Relaxed structures: NaFe4Sb12

One point defect at a time was put into NaFe4Sb12: Fe vacancy; Sb vacancy. The perfect cell has 34 atoms. Its lattice was held, and the atoms relaxed.

A neutral Fe vacancy in NaFe4Sb12 (Im-3), 34-atom cell, spin-polarized, relaxed in PBEsol:
{"group": "R-3", "cell": {"a": 12.832, "c": 15.716}, "sites": [["Fe", "3a", 0, 0, 0], ["Fe", "9d", 0, 0.5, 0.5], ["Fe", "9e", 0, 0.5, 0], ["Na", "6c", 0, 0, 0.2543], ["Sb", "18f", 0.0037, 0.1687, 0.0853], ["Sb", "18f", 0.004, 0.1734, 0.5821], ["Sb", "18f", 0.0553, 0.6096, 0.3599], ["Sb", "18f", 0.0561, 0.7824, 0.1938]]}

A neutral Sb vacancy in NaFe4Sb12 (Im-3), 34-atom cell, spin-polarized, relaxed in PBEsol:
33
Lattice="0 0 9.0739 -9.0739 0 0 0 -9.0739 0" pbc="T T T"
Na -9.036 -8.755 0
Sb -1.74 -5.997 0
Sb -1.45 -3.009 0
Sb -7.636 -2.753 0
Sb -4.522 -3.081 1.505
Sb -6.015 -0.028 1.487
Sb -2.999 -0.016 1.461
Sb -4.572 -5.989 1.565
Fe -2.249 -6.806 2.246
Fe -6.804 -2.302 2.243
Fe -2.264 -2.281 2.276
Fe -6.779 -6.868 2.351
Sb -9.064 -7.639 3.031
Sb -7.575 -4.572 3.016
Sb -9.07 -1.494 3.037
Sb -1.503 -4.542 3.082
Sb -5.966 -7.666 4.537
Sb -3.033 -7.571 4.537
Na -4.55 -4.532 4.537
Sb -6.015 -1.576 4.537
Sb -3.071 -1.505 4.537
Sb -9.064 -7.639 6.043
Sb -1.503 -4.542 5.992
Sb -9.07 -1.494 6.037
Sb -7.575 -4.572 6.058
Fe -6.779 -6.868 6.723
Fe -2.249 -6.806 6.828
Fe -6.804 -2.302 6.83
Fe -2.264 -2.281 6.798
Sb -4.572 -5.989 7.509
Sb -4.522 -3.081 7.569
Sb -6.015 -0.028 7.587
Sb -2.999 -0.016 7.613
